Monoclinic HfZrW2S8 from first principles

HfZrW2S8 was modelled from HfZrSn2S8 (C2/m; itself made from SnS2 by substitution) by replacing Sn by W.

Method
r2SCAN: meta-GGA DFT (VASP), gave the structure
PBE: plane-wave DFT (VASP), relaxed for itself
PET-OMAD-S: machine-learned potential, relaxed for itself

Computing times, on virtual CPUs of a shared server
Method | k-points | One run
r2SCAN (VASP) | 6×6×6 | not given
r2SCAN (GPAW) | 6×6×6 | 12 min on 8 CPUs
PBE (VASP) | 6×6×6 | not given
r2SCAN+rVV10 (VASP) | 6×6×6 | not given
HSE03 (VASP) | 3×3×3 | not given
PET-OMAD-S | n/a | under 1 s on 1 CPU
One run is the wall time to compute the 12-atom cell from scratch, at fixed geometry with those k-points, plus any analysis of its bands, orbitals and charges, which differs between methods.

A machine-learned potential finds that this structure, once disturbed, distorts and gains at least 46 meV per atom. The density of states is a broadened average over interpolated bands, and can be 20% or more from the value at the Fermi level itself. The formation energy's elemental references include the S8 molecule.

Structure
The crystal is monoclinic (C2/m). Its primitive cell in POSCAR format:
HfZrW2S8
1.0
-3.3575 -3.6465 4.9548
3.3575 -3.6465 4.9548
0 7.3541 -0.0025
S Zr W Hf
8 1 2 1
Direct
0.2424 0.2424 0.231
0.7561 0.2362 0.2432
0.2362 0.7561 0.2432
0.2447 0.2447 0.7555
0.7576 0.7576 0.769
0.2439 0.7638 0.7568
0.7638 0.2439 0.7568
0.7553 0.7553 0.2445
0.5 0.5 0.5
0 0.5 0
0.5 0 0
0.5 0.5 0

Stability
At 0 K, PET-OMAD-S finds it unstable, with imaginary vibration at the zone centre (down to 140i cm⁻¹).

Properties
Property | Method and value
Formation energy (eV/atom) | r2SCAN gives −1.123, PBE gives −0.959, PET-OMAD-S gives −1.021
Volume per atom (Å³) | r2SCAN gives 20.38, PBE gives 20.47, PET-OMAD-S gives 19.02
Bulk modulus (GPa) | PET-OMAD-S gives 59
Density of states within 0.4 eV of E_F (states/eV per atom) | r2SCAN gives 0.46, PBE gives 0.48

It has no band gap in r2SCAN, and the states at the Fermi level are mainly W d and S p.